InPN2 (Pmmn)

This crystal was modelled from AlBN2 (Pmmn; itself made from BN by substitution) by replacing Al by In, then replacing B by P.

rev-vdW-DF2: plane-wave DFT (VASP), gave the structure

Computing times, on virtual CPUs of a shared server
Method | k-points | One run
rev-vdW-DF2 (VASP) | 13×7×7 | 4.3 min on 1 CPU
r2SCAN (VASP) | 13×7×7 | 7.6 min on 2 CPUs
One run is the wall time to compute the 8-atom cell from scratch, at fixed geometry with those k-points, plus any analysis of its bands, orbitals and charges, which differs between methods.

The cell's proportions changed by 40% as it relaxed. A machine-learned potential finds that this structure, once disturbed, distorts and gains at least 203 meV per atom. The density of states is a broadened average over interpolated bands, and can be 20% or more from the value at the Fermi level itself. The formation energy's elemental references include orthorhombic P.

The crystal is orthorhombic (Pmmn). Its primitive cell in extended XYZ format, in Å:
8
Lattice="2.8098 0 0 0 5.8234 0 0 0 7.7316" pbc="T T T"
P 0 0 5.37
P 1.405 2.912 2.362
N 1.405 0 4.504
N 0 2.912 3.228
N 0 0 6.918
N 1.405 2.912 0.814
In 0 2.912 6.641
In 1.405 0 1.091

Property | rev-vdW-DF2
Formation energy (eV/atom) | 0.267
Volume per atom (Å³) | 15.81
Density of states at E_F (states/eV per atom) | 0.14

It has no band gap in rev-vdW-DF2.

In rev-vdW-DF2 it is unstable against its elements.